Relaxed structures: HfV2MoO10

In HfV2MoO10, one V atom in 4 (site 2 of 2) was replaced by Ti, Nb or Sn. All runs used one cell of 28 atoms, in which the atoms and the lattice relaxed.

HfV2MoO10 (Pmn21), relaxed in r2SCAN0:
{"group": "Pmn2_1", "cell": {"a": 5.559, "b": 11.876, "c": 6.992}, "sites": [["Hf", "2a", 0, 0.6884, 0.3294], ["Mo", "2a", 0, 0.1907, 0.1481], ["O", "2a", 0, 0.0509, 0.038], ["O", "2a", 0, 0.3151, 0.3243], ["O", "2a", 0, 0.5373, 0.4677], ["O", "2a", 0, 0.8334, 0.1731], ["O", "4b", 0.2394, 0.2452, 0.0168], ["O", "4b", 0.2421, 0.3717, 0.6543], ["O", "4b", 0.2464, 0.8776, 0.8434], ["V", "2a", 0, 0.4, 0.5229], ["V", "2a", 0, 0.9063, 0.9676]]}

Ti substituting for V (site 2 of 2) in HfV2MoO10 (Pmn21), 1 in 4, spin-polarized, relaxed in r2SCAN:
28
Lattice="5.6151 0 0 0 0.0558 7.0777 0 -12.0338 -0.0952" pbc="T T T"
O 1.347 -9.126 0.027
O 4.269 -9.126 0.027
Ti 2.808 -4.865 0.135
O 0 -11.439 0.298
Mo 0 -9.7 1.016
O 0 -2.101 1.086
O 1.418 -4.556 1.19
O 4.197 -4.556 1.19
O 0 -8.114 2.124
Hf 0 -3.808 2.33
O 1.407 -10.435 2.393
O 4.208 -10.435 2.393
V 2.808 -10.852 3.264
O 0 -5.534 3.445
V 0 -7.225 3.627
O 1.448 -2.864 3.601
O 4.167 -2.864 3.601
O 2.808 -0.536 3.709
O 1.362 -7.674 4.504
O 4.253 -7.674 4.504
Mo 2.808 -2.256 4.538
O 2.808 -10.087 4.759
Hf 2.808 -8.268 5.806
O 2.808 -3.561 5.821
O 1.371 -1.285 5.881
O 4.244 -1.285 5.881
O 2.808 -6.515 6.701
V 0 -1.006 6.827

Ti substituting for V (site 2 of 2) in HfV2MoO10 (Pmn21), 1 in 4, spin-polarized, relaxed in PBEsol:
28
Lattice="5.6007 0 0 0 0.0397 7.0735 0 -12.0368 -0.0677" pbc="T T T"
O 1.345 -9.132 0.046
O 4.255 -9.132 0.046
Ti 2.8 -4.863 0.154
O 0 -11.45 0.278
Mo 0 -9.733 1.042
O 0 -2.088 1.104
O 1.415 -4.535 1.202
O 4.185 -4.535 1.202
O 0 -8.167 2.174
Hf 0 -3.77 2.341
O 1.396 -10.484 2.376
O 4.205 -10.484 2.376
V 2.8 -10.875 3.262
O 0 -5.542 3.405
V 0 -7.224 3.646
O 1.444 -2.856 3.614
O 4.157 -2.856 3.614
O 2.8 -0.53 3.735
O 1.36 -7.639 4.547
O 4.24 -7.639 4.547
Mo 2.8 -2.257 4.583
O 2.8 -10.053 4.728
Hf 2.8 -8.282 5.839
O 2.8 -3.618 5.805
O 1.381 -1.334 5.885
O 4.219 -1.334 5.885
O 2.8 -6.542 6.759
V 0 -1.044 6.816

Nb substituting for V (site 2 of 2) in HfV2MoO10 (Pmn21), 1 in 4, relaxed in r2SCAN:
28
Lattice="5.6325 0 0 0 0.0429 7.0714 0 -12.0535 -0.0731" pbc="T T T"
O 1.345 -9.141 0.003
O 4.288 -9.141 0.003
Nb 2.816 -4.877 0.173
O 0 -11.46 0.283
Mo 0 -9.728 0.985
O 1.38 -4.556 1.221
O 4.252 -4.556 1.221
O 0 -2.083 1.156
O 0 -8.141 2.129
O 1.416 -10.466 2.371
O 4.217 -10.466 2.371
Hf 0 -3.728 2.417
V 2.816 -10.861 3.215
O 0 -5.537 3.425
V 0 -7.229 3.617
O 1.467 -2.86 3.651
O 4.165 -2.86 3.651
O 2.816 -0.543 3.701
O 1.368 -7.657 4.506
O 4.265 -7.657 4.506
Mo 2.816 -2.18 4.571
O 2.816 -10.11 4.727
Hf 2.816 -8.349 5.758
O 2.816 -3.654 5.8
O 1.39 -1.349 5.927
O 4.242 -1.349 5.927
O 2.816 -6.597 6.753
V 0 -1.057 6.838

Nb substituting for V (site 2 of 2) in HfV2MoO10 (Pmn21), 1 in 4, relaxed in PBEsol:
28
Lattice="5.6203 0 0 0 0.0352 7.0708 0 -12.0537 -0.06" pbc="T T T"
O 1.345 -9.147 0.012
O 4.276 -9.147 0.012
Nb 2.81 -4.869 0.177
O 0 -11.472 0.277
Mo 0 -9.74 1.007
O 1.375 -4.538 1.219
O 4.246 -4.538 1.219
O 0 -2.08 1.162
O 0 -8.18 2.158
O 1.406 -10.495 2.357
O 4.214 -10.495 2.357
Hf 0 -3.72 2.431
V 2.81 -10.872 3.212
O 0 -5.545 3.399
V 0 -7.233 3.633
O 1.462 -2.854 3.654
O 4.158 -2.854 3.654
O 2.81 -0.535 3.724
O 1.366 -7.64 4.532
O 4.254 -7.64 4.532
Mo 2.81 -2.178 4.594
O 2.81 -10.08 4.702
Hf 2.81 -8.351 5.785
O 2.81 -3.673 5.791
O 1.396 -1.371 5.931
O 4.224 -1.371 5.931
O 2.81 -6.603 6.775
V 0 -1.071 6.841

Nb substituting for V (site 2 of 2) in HfV2MoO10 (Pmn21), 1 in 4, relaxed in HSE06:
28
Lattice="5.6275 0 0 0 0.0371 7.0726 0 -12.034 -0.0634" pbc="T T T"
O 1.335 -9.121 0.023
O 4.293 -9.121 0.023
Nb 2.814 -4.852 0.168
O 0 -11.431 0.293
Mo 0 -9.723 0.977
O 1.386 -4.533 1.212
O 4.241 -4.533 1.212
O 0 -2.074 1.159
O 0 -8.187 2.176
O 1.433 -10.487 2.366
O 4.195 -10.487 2.366
Hf 0 -3.726 2.406
V 2.814 -10.852 3.215
O 0 -5.561 3.38
V 0 -7.232 3.626
O 1.475 -2.86 3.661
O 4.152 -2.86 3.661
O 2.814 -0.55 3.754
O 1.356 -7.623 4.528
O 4.272 -7.623 4.528
Mo 2.814 -2.185 4.564
O 2.814 -10.058 4.695
Hf 2.814 -8.325 5.764
O 2.814 -3.635 5.811
O 1.372 -1.36 5.946
O 4.256 -1.36 5.946
O 2.814 -6.566 6.749
V 0 -1.068 6.845

Nb substituting for V (site 2 of 2) in HfV2MoO10 (Pmn21), 1 in 4, relaxed in r2SCAN0:
28
Lattice="5.6024 0 0 0 0.0455 7.0347 0 -11.9779 -0.0777" pbc="T T T"
O 1.33 -9.082 0.008
O 4.272 -9.082 0.008
Nb 2.801 -4.839 0.167
O 0 -11.381 0.293
Mo 0 -9.67 0.962
O 0 -2.074 1.136
O 1.379 -4.531 1.213
O 4.224 -4.531 1.213
O 0 -8.109 2.127
O 1.421 -10.405 2.358
O 4.181 -10.405 2.358
Hf 0 -3.71 2.396
V 2.801 -10.789 3.193
O 0 -5.521 3.393
V 0 -7.193 3.59
O 1.467 -2.843 3.64
O 4.135 -2.843 3.64
O 2.801 -0.543 3.7
O 1.352 -7.61 4.475
O 4.251 -7.61 4.475
Mo 2.801 -2.164 4.533
O 2.801 -10.04 4.685
Hf 2.801 -8.289 5.717
O 2.801 -3.595 5.789
O 1.368 -1.328 5.9
O 4.234 -1.328 5.9
O 2.801 -6.535 6.692
V 0 -1.048 6.8

Sn substituting for V (site 2 of 2) in HfV2MoO10 (Pmn21), 1 in 4, spin-polarized, relaxed in r2SCAN:
28
Lattice="5.4936 -0.0153 -0.0458 -0.0576 0.091 7.0857 0.032 -12.0099 -0.1565" pbc="T T T"
O 1.574 -9.216 0.049
Sn 2.548 -4.84 0.213
O 0.162 -11.505 0.303
O 0.623 -4.551 0.634
Mo 0.15 -9.723 0.946
O 0.186 -2.296 1.016
O 3.535 -4.325 1.757
O 0.052 -8.109 2.055
O 4.101 -10.419 2.166
Hf 5.309 -3.78 2.38
O 1.336 -10.396 2.465
V 2.817 -10.798 3.182
O 0.312 -5.553 3.237
V 5.478 -7.228 3.489
O 1.543 -2.926 3.463
O 2.761 -0.519 3.685
O 4.253 -2.719 3.782
O 3.963 -7.385 4.218
Mo 2.723 -2.193 4.53
O 1.125 -7.811 4.614
O 2.971 -10.002 4.656
Hf 2.807 -8.215 5.707
O 1.225 -1.296 5.731
O 2.72 -3.517 5.818
O 4.015 -1.193 6.015
O 2.762 -6.542 6.738
V -0.02 -1.01 6.812
O 4.367 -9.013 6.872

Sn substituting for V (site 2 of 2) in HfV2MoO10 (Pmn21), 1 in 4, spin-polarized, relaxed in PBEsol:
28
Lattice="5.539 -0.0546 -0.0249 -0.0321 0.0552 7.0738 0.1177 -12.1147 -0.0933" pbc="T T T"
O 4.396 -9.28 -0.03
O 1.528 -9.239 0.017
Sn 2.588 -4.915 0.236
O 0.208 -11.561 0.29
O 0.729 -4.633 0.715
Mo 0.187 -9.819 1.012
O 0.031 -2.162 1.074
O 3.627 -4.373 1.746
O 0.156 -8.24 2.132
O 4.319 -10.625 2.329
Hf 5.42 -3.865 2.323
O 1.53 -10.536 2.385
V 2.93 -10.965 3.247
O 0.257 -5.603 3.268
O 1.536 -2.965 3.477
V 0.142 -7.277 3.585
O 4.252 -2.77 3.722
O 2.732 -0.553 3.739
O 4.268 -7.632 4.421
Mo 2.767 -2.281 4.542
O 1.431 -7.743 4.555
O 2.975 -10.121 4.698
Hf 2.933 -8.333 5.8
O 2.786 -3.631 5.792
O 1.283 -1.415 5.816
O 4.077 -1.282 5.953
O 2.933 -6.66 6.793
V 5.509 -1.091 6.788

Sn substituting for V (site 2 of 2) in HfV2MoO10 (Pmn21), 1 in 4, spin-polarized, relaxed in HSE06:
28
Lattice="5.5258 -0.0346 -0.0273 -0.0343 0.0798 7.1055 0.074 -12.0174 -0.1373" pbc="T T T"
O 4.393 -9.184 -0.068
O 1.5 -9.183 -0.018
Sn 2.595 -4.859 0.192
O 0.171 -11.5 0.317
O 0.642 -4.635 0.656
Mo 0.175 -9.762 0.949
O 0.169 -2.289 1.023
O 3.544 -4.267 1.714
O 0.128 -8.18 2.121
O 4.251 -10.506 2.308
O 1.504 -10.439 2.38
Hf 5.295 -3.742 2.401
O 0.256 -5.548 3.136
V 2.899 -10.829 3.215
V 0.125 -7.207 3.534
O 1.503 -2.894 3.506
O 4.201 -2.768 3.823
O 2.774 -0.537 3.771
O 4.261 -7.489 4.408
O 1.41 -7.621 4.51
Mo 2.689 -2.201 4.562
O 2.954 -10 4.67
Hf 2.912 -8.239 5.755
O 2.658 -3.543 5.828
O 1.252 -1.298 5.793
O 4.093 -1.274 6.068
O 2.855 -6.577 6.812
V -0.005 -1.044 6.855

Sn substituting for V (site 2 of 2) in HfV2MoO10 (Pmn21), 1 in 4, spin-polarized, relaxed in r2SCAN0:
28
Lattice="5.4649 -0.0546 -0.0201 -0.0254 0.1295 7.0167 0.1167 -11.9786 -0.2197" pbc="T T T"
O 1.657 -9.206 -0.019
O 0.203 -11.441 0.221
Sn 2.602 -4.907 0.207
O 0.639 -4.735 0.656
Mo 0.243 -9.714 0.845
O 0.14 -2.242 1.012
O 3.512 -4.299 1.735
O 0.22 -8.098 1.987
O 4.182 -10.384 2.133
O 1.452 -10.415 2.364
Hf 5.264 -3.719 2.377
O 0.387 -5.503 3.042
V 2.899 -10.777 3.105
V 0.137 -7.156 3.398
O 1.513 -2.856 3.453
O 2.811 -0.528 3.691
O 4.188 -2.798 3.841
O 4.114 -7.391 4.113
O 1.288 -7.659 4.494
Mo 2.68 -2.169 4.526
O 3.008 -9.97 4.561
Hf 2.929 -8.178 5.582
O 1.204 -1.223 5.677
O 2.567 -3.472 5.823
O 3.998 -1.22 6.009
O 2.934 -6.52 6.641
V 5.44 -1.026 6.741
O 4.481 -8.967 6.776
